Monoclinic CrSO4F from first principles

The starting structure is that of FeSO4F (C2/c), with Fe replaced by Cr.

VASP relaxed the atoms and the lattice in PBE+U, with PBE PAW potentials (O, F, S, Cr_pv), a 520 eV cutoff, Gaussian smearing of 0.05 eV, U = 3.7 eV on Cr d and 3×4×4 k-points along the computed cell's own vectors. r2SCAN was run once at that geometry, with no U, from the same starting spins. Its potential for Cr has the 3p shell in the core. The spins are collinear and spin–orbit coupling is left out, so no moment has an orbital part. An atom's moment is the part within a sphere round it, so the atoms' moments needn't add up to the cell's. In a test, such moments on V to Ni lay typically 0.2 to 0.4 μB from measured ordered moments. In a test, a search of spin orders like the one below ended with antiparallel spins for three in four known antiferromagnets, and with parallel ones for seven in eight ferromagnets.

Computing times, on virtual CPUs of a shared Intel Xeon server
Method | k-points | Work | Runs | Total CPU time
PBE+U (VASP) | 3×4×4 | 1 cell of 28 atoms, relaxed | 9 | 6.7 h
r2SCAN (VASP) | 3×4×4 | 1 cell of 28 atoms, fixed geometry | 1 | 1.8 h
A total includes any relaxation, mostly from another method's geometry, and further runs for band edges, spin states, other properties or references, whose cells and meshes can differ.

The PBE+U formation energy is against the pure elements, each relaxed by the same method but with no U on Cr. It includes the fitted corrections of Wang et al. (2021) that the Materials Project uses: −0.687 eV for each O, −0.462 eV for each F and −1.999 eV for each Cr. In a test on known compounds, such values lay typically 0.05 eV per atom from measured enthalpies, and over 0.18 in one case of ten. It doesn't show whether the crystal is stable against other compounds.

The crystal is monoclinic (C2/c). Its 28-atom cell in extended XYZ format, in Å:
28
Lattice="0 -7.286 0 7.322 0 0.0017 -3.6209 0 6.4146" pbc="T T T"
O 3.974 -7.201 3.754
O -0.273 -0.085 2.662
O -2.083 -7.201 5.869
O 5.785 -0.085 0.547
O -0.059 -1.819 5.411
O 3.76 -5.467 1.005
O 1.95 -1.819 4.212
O 1.751 -5.467 2.204
O 0.313 -3.558 3.753
O 3.388 -3.728 2.663
O 1.578 -3.558 5.87
O 2.124 -3.728 0.546
O 3.602 -5.462 5.412
O 0.099 -1.824 1.004
O -1.711 -5.462 4.212
O 5.412 -1.824 2.205
F 0.945 -6.084 4.812
F 2.756 -1.202 1.604
F -2.716 -2.441 4.811
F -0.905 -4.845 1.604
S 0.945 -2.726 4.812
S 2.756 -4.56 1.604
S -2.716 -6.369 4.811
S -0.905 -0.917 1.604
Cr 0.02 -5.465 3.208
Cr 1.831 -1.822 0
Cr 3.681 -1.822 3.209
Cr 5.492 -5.465 0.001

Spin moments in μB, in the same order of atoms:
PBE+U: 0.00 0.00 0.00 0.00 0.00 0.00 0.00 0.00 0.00 0.00 0.00 0.00 0.00 0.00 0.00 0.00 0.00 0.00 0.00 0.00 0.00 0.00 0.00 0.00 2.90 2.90 −2.90 −2.90
r2SCAN: 0.00 0.00 0.00 0.00 0.00 0.00 0.00 0.00 0.00 0.00 0.00 0.00 0.00 0.00 0.00 0.00 0.00 0.00 0.00 0.00 0.00 0.00 0.00 0.00 2.85 2.85 −2.85 −2.85

Property | Method and value
Net spin moment of the 28-atom cell | PBE+U gives 0.00 μB, r2SCAN gives 0.00 μB
Formation energy | PBE+U gives −2.209 eV/atom
Volume | PBE+U gives 12.22 Å³ per atom

In PBE+U the state given has antiparallel spins that cancel, and a gap at the computed k-points. Its spins started with sizes of 4 μB on Cr. The cell was doubled to hold this order. The crystal was first relaxed from a start with parallel spins, and two other patterns of signs were then tried at that geometry. The lower lay 3 meV per atom of Cr below the first state, so it was relaxed in its turn and is the one given. The first had parallel spins, with a net moment of 12.00 μB for this cell. So small a difference leaves the true order open. The relaxation kept the symmetry of the atoms and their starting spins. Any distortions of under 0.02 Å were then averaged out.